Relaxed structures: ScAlN2

Hydrostatic pressure was applied to ScAlN2. The atoms and the lattice relaxed at each pressure.

ScAlN2 (R3m), relaxed in TPSS (VASP):
{"group": "R3m", "cell": {"a": 3.271, "c": 16.313}, "sites": [["Al", "3a", 0, 0, 0.4987], ["N", "3a", 0, 0, 0.3826], ["N", "3a", 0, 0, 0.8685], ["Sc", "3a", 0, 0, 0.0001]]}

ScAlN2 (R3m), at 3 GPa, relaxed in r2SCAN (VASP):
{"group": "R3m", "cell": {"a": 3.239, "c": 16.176}, "sites": [["Al", "3a", 0, 0, 0.5012], ["N", "3a", 0, 0, 0.1316], ["N", "3a", 0, 0, 0.6173], ["Sc", "3a", 0, 0, 0.9999]]}

ScAlN2 (R3m), at 3 GPa, relaxed in PBEsol (VASP):
{"group": "R3m", "cell": {"a": 3.23, "c": 16.121}, "sites": [["Al", "3a", 0, 0, 0.499], ["N", "3a", 0, 0, 0.3821], ["N", "3a", 0, 0, 0.8689], ["Sc", "3a", 0, 0, 0]]}

ScAlN2 (R3m), at 3 GPa, relaxed in TPSS (VASP):
{"group": "R3m", "cell": {"a": 3.25, "c": 16.231}, "sites": [["Al", "3a", 0, 0, 0.4988], ["N", "3a", 0, 0, 0.3827], ["N", "3a", 0, 0, 0.8684], ["Sc", "3a", 0, 0, 0]]}

ScAlN2 (R3m), at 6 GPa, relaxed in r2SCAN (VASP):
{"group": "R3m", "cell": {"a": 3.22, "c": 16.104}, "sites": [["Al", "3a", 0, 0, 0.4989], ["N", "3a", 0, 0, 0.3828], ["N", "3a", 0, 0, 0.8683], ["Sc", "3a", 0, 0, 0.9999]]}

ScAlN2 (R3m), at 6 GPa, relaxed in PBEsol (VASP):
{"group": "R3m", "cell": {"a": 3.211, "c": 16.047}, "sites": [["Al", "3a", 0, 0, 0.4991], ["N", "3a", 0, 0, 0.3823], ["N", "3a", 0, 0, 0.8688], ["Sc", "3a", 0, 0, 0.9998]]}

ScAlN2 (R3m), at 6 GPa, relaxed in TPSS (VASP):
{"group": "R3m", "cell": {"a": 3.231, "c": 16.156}, "sites": [["Al", "3a", 0, 0, 0.4989], ["N", "3a", 0, 0, 0.3829], ["N", "3a", 0, 0, 0.8684], ["Sc", "3a", 0, 0, 0.9998]]}

ScAlN2 (R3m), at 12 GPa, relaxed in r2SCAN (VASP):
{"group": "R3m", "cell": {"a": 3.186, "c": 15.973}, "sites": [["Al", "3a", 0, 0, 0.501], ["N", "3a", 0, 0, 0.1317], ["N", "3a", 0, 0, 0.6169], ["Sc", "3a", 0, 0, 0.0004]]}

ScAlN2 (R3m), at 12 GPa, relaxed in PBEsol (VASP):
{"group": "R3m", "cell": {"a": 3.177, "c": 15.913}, "sites": [["Al", "3a", 0, 0, 0.5008], ["N", "3a", 0, 0, 0.1313], ["N", "3a", 0, 0, 0.6175], ["Sc", "3a", 0, 0, 0.0005]]}

ScAlN2 (R3m), at 12 GPa, relaxed in LDA (Quantum ESPRESSO):
{"group": "R3m", "cell": {"a": 3.152, "c": 15.79}, "sites": [["Al", "3a", 0, 0, 0.4993], ["N", "3a", 0, 0, 0.3824], ["N", "3a", 0, 0, 0.8688], ["Sc", "3a", 0, 0, 0.9995]]}

ScAlN2 (R3m), at 12 GPa, relaxed in TPSS (VASP):
{"group": "R3m", "cell": {"a": 3.195, "c": 16.022}, "sites": [["Al", "3a", 0, 0, 0.5009], ["N", "3a", 0, 0, 0.1317], ["N", "3a", 0, 0, 0.6169], ["Sc", "3a", 0, 0, 0.0005]]}
